Triclinic SnSi6Ge5 from first principles

SnSi6Ge5 was modelled from Ge (P43212) by making a 2 + 2 superlattice of Ge and Si (001) planes, then replacing 16.7% of the Ge by Sn in an ordered pattern.

We optimised the atoms and lattice with plane-wave PBEsol in VASP. We then ran the hybrid HSE06 (VASP) and r2SCAN (VASP) on the result. For comparison we relaxed it with the machine-learned potential MACE-MPA-0.

Computing times, on virtual CPUs of a shared Intel Xeon server
Method | k-points | One run
PBEsol (VASP) | 5×5×5 | 4.9 min on 2 CPUs
r2SCAN (VASP) | 5×5×5 | 5.1 min on 4 CPUs
mBEEF (VASP) | 5×5×5 | 6 min on 4 CPUs
HSE06 (VASP) | 3×3×3 | 14 min on 16 CPUs
MACE-MPA-0 | n/a | under 1 s on 1 CPU
One run is the wall time to compute the 12-atom cell from scratch, at fixed geometry with those k-points, plus any analysis of its bands, orbitals and charges, which differs between methods.

Band gap (eV): PBEsol gives 0.29, HSE06 gives 0.81, r2SCAN gives 0.56
Formation energy (eV/atom): PBEsol gives 0.154, MACE-MPA-0 gives 0.226
Volume per atom (Å³): PBEsol gives 19.63, MACE-MPA-0 gives 20.60
Bulk modulus (GPa): MACE-MPA-0 gives 52
Harmonic-mean hole mass (m_e): r2SCAN gives 0.36

At 0 K, MACE-MPA-0 finds no imaginary vibration at the zone centre. In PBEsol it is unstable against its elements.

The crystal is triclinic, P1 (No. 1), with a = 5.865 Å, b = 5.876 Å, c = 6.839 Å, α = 91.4°, β = 90.9°, γ = 90.3°. Its sites are Si (0.076, 0.087, 0.005), (0.582, 0.414, 0.246), (0.125, 0.687, 0.028), (0.174, 0.376, 0.245), (0.633, 0.818, 0.238), (0.670, 0.119, 0.010); Sn (0.409, 0.584, 0.751); Ge (0.907, 0.920, 0.496), (0.851, 0.638, 0.758), (0.880, 0.340, 0.492), (0.325, 0.876, 0.471), (0.370, 0.142, 0.759).